InGaSn2O6 (R3)

InGaSn2O6 was built from CuGaSn2O6 (R3; itself made from CdSnO3 by substitution) by replacing Cu by In.

PBEsol: plane-wave DFT (VASP), gave the structure
SevenNet-0: machine-learned potential, relaxed for itself

Computing times, on virtual CPUs of a shared server
Method | k-points | One run
PBEsol (VASP) | 7×7×7 | 2.8 min on 4 CPUs
SevenNet-0 | n/a | under 1 s on 1 CPU
One run is the wall time to compute the 10-atom cell from scratch, at fixed geometry with those k-points, plus any analysis of its bands, orbitals and charges, which differs between methods.

In PBEsol, the valence edge lies off the points of symmetry and was only roughly located, which at times puts the hole mass 10% or more off.

{"space_group": "R3 (No. 146, hexagonal axes)", "abc_angstrom": [5.51, 5.51, 14.427], "angles": [90, 90, 120], "sites": [["O", "9b", 0.2473, 0.2909, 0.2506], ["O", "9b", 0.0071, 0.3327, 0.0735], ["In", "3a", 0, 0, 0.6545], ["Ga", "3a", 0, 0, 0.3496], ["Sn", "3a", 0, 0, 0.88], ["Sn", "3a", 0, 0, 0.1434]]}

In has 6 O at 2.14 to 2.25 Å; Ga has 6 O at 2.00 to 2.07 Å.

At 0 K, SevenNet-0 finds no imaginary vibration in a supercell of 80 atoms.

Property | PBEsol | SevenNet-0
Band gap (eV) | 0.84 | n/a
Formation energy (eV/atom) | −1.553 | −1.487
Volume per atom (Å³) | 12.64 | 13.07
Bulk modulus (GPa) | n/a | 140
Harmonic-mean electron mass (m_e) | 1.000 | n/a
Harmonic-mean hole mass (m_e) | 1.86 | n/a

In PBEsol the gap is indirect; the valence edge is mainly O p and Sn s; the conduction edge is mainly Sn s and O p.